Relaxed structures: TiSn2SSe5

In TiSn2SSe5, every Ti atom was replaced by Zr, Hf or W. Each began in the structure of TiSn2SSe5, and the atoms and the lattice relaxed within its symmetry.

TiSn2SSe5 (P3m1), relaxed in r2SCAN+rVV10:
{"group": "P3m1", "cell": {"a": 3.717, "c": 18.398}, "sites": [["S", "1a", 0, 0, 0.5779], ["Se", "1a", 0, 0, 0.258], ["Se", "1a", 0, 0, 0.9159], ["Se", "1c", "2/3", "1/3", 0.091], ["Se", "1c", "2/3", "1/3", 0.4156], ["Se", "1c", "2/3", "1/3", 0.7442], ["Sn", "1b", "1/3", "2/3", 0.0035], ["Sn", "1b", "1/3", "2/3", 0.6569], ["Ti", "1b", "1/3", "2/3", 0.337]]}

TiSn2SSe5 (P3m1), relaxed in rVV10:
{"group": "P3m1", "cell": {"a": 3.794, "c": 18.092}, "sites": [["S", "1a", 0, 0, 0.5743], ["Se", "1a", 0, 0, 0.2565], ["Se", "1a", 0, 0, 0.9119], ["Se", "1c", "2/3", "1/3", 0.0947], ["Se", "1c", "2/3", "1/3", 0.4179], ["Se", "1c", "2/3", "1/3", 0.7474], ["Sn", "1b", "1/3", "2/3", 0.0034], ["Sn", "1b", "1/3", "2/3", 0.6564], ["Ti", "1b", "1/3", "2/3", 0.3375]]}

ZrSn2SSe5 (P3m1), relaxed in r2SCAN+rVV10:
{"group": "P3m1", "cell": {"a": 3.786, "c": 18.485}, "sites": [["S", "1a", 0, 0, 0.5828], ["Se", "1a", 0, 0, 0.252], ["Se", "1a", 0, 0, 0.9141], ["Se", "1c", "2/3", "1/3", 0.086], ["Se", "1c", "2/3", "1/3", 0.4218], ["Se", "1c", "2/3", "1/3", 0.7458], ["Sn", "1b", "1/3", "2/3", 0.0001], ["Sn", "1b", "1/3", "2/3", 0.6603], ["Zr", "1b", "1/3", "2/3", 0.337]]}

ZrSn2SSe5 (P3m1), relaxed in rVV10:
{"group": "P3m1", "cell": {"a": 3.861, "c": 18.223}, "sites": [["S", "1a", 0, 0, 0.5805], ["Se", "1a", 0, 0, 0.2506], ["Se", "1a", 0, 0, 0.9093], ["Se", "1c", "2/3", "1/3", 0.0883], ["Se", "1c", "2/3", "1/3", 0.4241], ["Se", "1c", "2/3", "1/3", 0.7499], ["Sn", "1b", "1/3", "2/3", 0.6608], ["Sn", "1b", "1/3", "2/3", 0.999], ["Zr", "1b", "1/3", "2/3", 0.3376]]}

HfSn2SSe5 (P3m1), relaxed in r2SCAN+rVV10:
{"group": "P3m1", "cell": {"a": 3.773, "c": 18.543}, "sites": [["Hf", "1b", "1/3", "2/3", 0.3371], ["S", "1a", 0, 0, 0.5829], ["Se", "1a", 0, 0, 0.2534], ["Se", "1a", 0, 0, 0.9141], ["Se", "1c", "2/3", "1/3", 0.0859], ["Se", "1c", "2/3", "1/3", 0.4205], ["Se", "1c", "2/3", "1/3", 0.7458], ["Sn", "1b", "1/3", "2/3", 0.0001], ["Sn", "1b", "1/3", "2/3", 0.6603]]}

HfSn2SSe5 (P3m1), relaxed in rVV10:
{"group": "P3m1", "cell": {"a": 3.85, "c": 18.292}, "sites": [["Hf", "1b", "1/3", "2/3", 0.3376], ["S", "1a", 0, 0, 0.5806], ["Se", "1a", 0, 0, 0.2519], ["Se", "1a", 0, 0, 0.9094], ["Se", "1c", "2/3", "1/3", 0.0881], ["Se", "1c", "2/3", "1/3", 0.4229], ["Se", "1c", "2/3", "1/3", 0.7498], ["Sn", "1b", "1/3", "2/3", 0.6608], ["Sn", "1b", "1/3", "2/3", 0.9989]]}

WSn2SSe5 (P3m1), unstable to distortion according to a learned potential, relaxed in rVV10:
{"group": "P3m1", "cell": {"a": 3.744, "c": 18.256}, "sites": [["S", "1a", 0, 0, 0.5732], ["Se", "1a", 0, 0, 0.2546], ["Se", "1a", 0, 0, 0.9123], ["Se", "1c", "2/3", "1/3", 0.0953], ["Se", "1c", "2/3", "1/3", 0.4206], ["Se", "1c", "2/3", "1/3", 0.7468], ["Sn", "1b", "1/3", "2/3", 0.0037], ["Sn", "1b", "1/3", "2/3", 0.6558], ["W", "1b", "1/3", "2/3", 0.3377]]}

ZrSn2SSe5 (P3m1), held on the lattice of TiSn2SSe5, relaxed in r2SCAN+rVV10:
{"group": "P3m1", "cell": {"a": 3.719, "c": 18.385}, "sites": [["S", "1a", 0, 0, 0.5813], ["Se", "1a", 0, 0, 0.2501], ["Se", "1a", 0, 0, 0.9128], ["Se", "1c", "2/3", "1/3", 0.0876], ["Se", "1c", "2/3", "1/3", 0.4237], ["Se", "1c", "2/3", "1/3", 0.7472], ["Sn", "1b", "1/3", "2/3", 0.0003], ["Sn", "1b", "1/3", "2/3", 0.6601], ["Zr", "1b", "1/3", "2/3", 0.337]]}

ZrSn2SSe5 (P3m1), held on the lattice of TiSn2SSe5, relaxed in rVV10:
{"group": "P3m1", "cell": {"a": 3.795, "c": 18.088}, "sites": [["S", "1a", 0, 0, 0.5788], ["Se", "1a", 0, 0, 0.2486], ["Se", "1a", 0, 0, 0.9081], ["Se", "1c", "2/3", "1/3", 0.0901], ["Se", "1c", "2/3", "1/3", 0.426], ["Se", "1c", "2/3", "1/3", 0.7511], ["Sn", "1b", "1/3", "2/3", 0.6605], ["Sn", "1b", "1/3", "2/3", 0.9993], ["Zr", "1b", "1/3", "2/3", 0.3375]]}
